Tetragonal Ti3Mn2Pd from first principles

Ti3Mn2Pd was built from Hf3Mn2Pd (P4/mmm) by replacing Hf by Ti.

Method
We optimised the atoms and lattice with plane-wave r2SCAN in VASP, keeping the symmetry. We then ran RPA@r2SCAN (VASP) on the result. For comparison we relaxed it with PBEsol (Quantum ESPRESSO).

Computing times, on virtual CPUs of a shared AMD EPYC server
Method | k-points | One run
r2SCAN (VASP) | 12×12×4 | not given
r2SCAN (GPAW) | 12×12×4 | 4.8 min on 8 CPUs
PBEsol (Quantum ESPRESSO) | 12×12×4 | not given
RPA@r2SCAN (VASP) | n/a | not given
One run is the wall time to compute the 6-atom cell from scratch, at fixed geometry with those k-points, plus any analysis of its bands, orbitals and charges, which differs between methods. The RPA's time for a cell covers about twenty starts of its program, on the primitive cell and several k-meshes, which count as one run.

The properties listed below are for a state with no moment on Mn. The formation energy's elemental references include antiferromagnetic fcc Mn. The RPA's numerical error is about 5 meV per atom in a crystal with a clear gap and 15 in one without, or at times three times that, so it doesn't resolve smaller differences. Its formation energies count from magnetic elements whose own energies can be 0.1 to 0.2 eV per atom off. The density of states is a broadened average over interpolated bands, and can be 20% or more from the value at the Fermi level itself. A review of the runs doubts the density of states, as the average over energy may be far from the value at the Fermi level itself, and can even change the other way.

Structure
The crystal is tetragonal (P4/mmm). Its primitive cell in JSON:
{"lattice_angstrom": [[0.0, -2.1326, 2.1326], [0.0, 2.1326, 2.1326], [-9.1501, 0.0, 0.0]], "species": ["Mn", "Mn", "Pd", "Ti", "Ti", "Ti"], "fractional": [[0.5, 0.5, 0.1669], [0.5, 0.5, 0.8331], [0.5, 0.5, 0.5], [0.0, 0.0, 0.0], [0.0, 0.0, 0.3119], [0.0, 0.0, 0.6881]]}

Stability
At 0 K, the machine-learned potential MACE-MPA-0 finds no imaginary vibration in a supercell of 24 atoms.

Properties
Method | Formation energy (eV/atom) | Volume per atom (Å³) | Density of states at E_F (states/eV per atom)
r2SCAN | −0.333 | 13.87 | 0.32
PBEsol | −0.457 | 13.48 | 0.47
RPA@r2SCAN | −0.407 | n/a | n/a

It has no band gap in r2SCAN, and the states at the Fermi level are mainly Mn d and Ti d.